Relaxed structures: AgGaSe2

In AgGaSe2, every Ag atom was replaced by Li, Na, Cu or Au. Each began in the structure of AgGaSe2, and the atoms and the lattice relaxed within its symmetry.

AgGaSe2 (Ibam), relaxed in r2SCAN+D3(BJ) (VASP):
{"group": "Ibam", "cell": {"a": 6.485, "b": 9.229, "c": 6.056}, "sites": [["Ag", "4a", 0, 0, 0.25], ["Ga", "4b", 0, 0.5, 0.25], ["Se", "8j", 0.2037, 0.3519, 0]]}

AgGaSe2 (Ibam), relaxed in rev-vdW-DF2 (VASP):
{"group": "Ibam", "cell": {"a": 6.392, "b": 9.482, "c": 6.067}, "sites": [["Ag", "4a", 0, 0, 0.25], ["Ga", "4b", 0, 0.5, 0.25], ["Se", "8j", 0.2064, 0.3496, 0]]}

AgGaSe2 (Ibam), relaxed in HSE06+D3 (VASP):
{"group": "Ibam", "cell": {"a": 6.38, "b": 9.746, "c": 6.056}, "sites": [["Ag", "4a", 0, 0, 0.25], ["Ga", "4b", 0, 0.5, 0.25], ["Se", "8j", 0.2036, 0.3576, 0.5]]}

LiGaSe2 (Ibam), relaxed in rev-vdW-DF2 (VASP):
{"group": "Ibam", "cell": {"a": 6.362, "b": 9.004, "c": 6.195}, "sites": [["Ga", "4b", 0, 0.5, 0.25], ["Li", "4a", 0, 0, 0.25], ["Se", "8j", 0.2188, 0.3558, 0.5]]}

LiGaSe2 (Ibam), relaxed in HSE06+D3 (VASP):
{"group": "Ibam", "cell": {"a": 6.181, "b": 9.644, "c": 6.107}, "sites": [["Ga", "4b", 0, 0.5, 0.25], ["Li", "4a", 0, 0, 0.25], ["Se", "8j", 0.2207, 0.3658, 0]]}

NaGaSe2 (started in Ibam), relaxed in rev-vdW-DF2 (VASP):
{"group": "I4/mcm", "cell": {"a": 7.577, "c": 6.405}, "sites": [["Ga", "4b", 0, 0.5, 0.25], ["Na", "4a", 0, 0, 0.25], ["Se", "8h", 0.1739, 0.3261, 0]]}

CuGaSe2 (Ibam), relaxed in r2SCAN+D3(BJ) (VASP):
{"group": "Ibam", "cell": {"a": 5.31, "b": 11.089, "c": 5.861}, "sites": [["Cu", "4a", 0, 0, 0.25], ["Ga", "4b", 0, 0.5, 0.25], ["Se", "8j", 0.2404, 0.3651, 0.5]]}

CuGaSe2 (Ibam), relaxed in rev-vdW-DF2 (VASP):
{"group": "Ibam", "cell": {"a": 5.339, "b": 11.072, "c": 5.909}, "sites": [["Cu", "4a", 0, 0, 0.25], ["Ga", "4b", 0, 0.5, 0.25], ["Se", "8j", 0.2419, 0.3622, 0.5]]}

CuGaSe2 (Ibam), relaxed in HSE06+D3 (VASP):
{"group": "Ibam", "cell": {"a": 5.471, "b": 11.011, "c": 5.858}, "sites": [["Cu", "4a", 0, 0, 0.25], ["Ga", "4b", 0, 0.5, 0.25], ["Se", "8j", 0.2347, 0.3666, 0.5]]}

AuGaSe2 (Ibam), unstable to distortion according to a learned potential, relaxed in rev-vdW-DF2 (VASP):
{"group": "Ibam", "cell": {"a": 5.913, "b": 10.435, "c": 5.973}, "sites": [["Au", "4a", 0, 0, 0.25], ["Ga", "4b", 0, 0.5, 0.25], ["Se", "8j", 0.206, 0.3501, 0]]}

AuGaSe2 (Ibam), unstable to distortion according to a learned potential, relaxed in HSE06+D3 (VASP):
{"group": "Ibam", "cell": {"a": 5.928, "b": 10.635, "c": 5.953}, "sites": [["Au", "4a", 0, 0, 0.25], ["Ga", "4b", 0, 0.5, 0.25], ["Se", "8j", 0.2046, 0.358, 0]]}

NaGaSe2 (Ibam), held on the lattice of AgGaSe2, relaxed in r2SCAN+D3(BJ) (VASP):
{"group": "Ibam", "cell": {"a": 6.484, "b": 9.225, "c": 6.058}, "sites": [["Ga", "4b", 0, 0.5, 0.25], ["Na", "4a", 0, 0, 0.25], ["Se", "8j", 0.1958, 0.3506, 0]]}

NaGaSe2 (Ibam), held on the lattice of AgGaSe2, relaxed in rev-vdW-DF2 (VASP):
{"group": "Ibam", "cell": {"a": 6.391, "b": 9.483, "c": 6.067}, "sites": [["Ga", "4b", 0, 0.5, 0.25], ["Na", "4a", 0, 0, 0.25], ["Se", "8j", 0.1975, 0.3491, 0]]}

NaGaSe2 (Ibam), held on the lattice of AgGaSe2, relaxed in HSE06+D3 (VASP):
{"group": "Ibam", "cell": {"a": 6.38, "b": 9.746, "c": 6.056}, "sites": [["Ga", "4b", 0, 0.5, 0.25], ["Na", "4a", 0, 0, 0.25], ["Se", "8j", 0.1959, 0.3568, 0]]}
